Relaxed structures: SrTiO3

The amount of La in SrTiO3 was varied, by putting it in place of one Sr atom in cells of 35 and 20 atoms. In each cell the atoms and the lattice relaxed.

La substituting for Sr in SrTiO3 (Pm-3m), 14.3% La, spin-polarized, relaxed in PBE (VASP):
{"group": "R-3", "cell": {"a": 14.754, "c": 6.831}, "sites": [["La", "3a", 0, 0, 0], ["O", "9e", 0, 0.5, 0], ["O", "18f", 0.0223, 0.1169, 0.3294], ["O", "18f", 0.0231, 0.6175, 0.3371], ["O", "18f", 0.0691, 0.8595, 0.0024], ["Sr", "18f", 0.0475, 0.2381, 0.6668], ["Ti", "3b", 0, 0, 0.5], ["Ti", "18f", 0.0478, 0.2388, 0.1663]]}
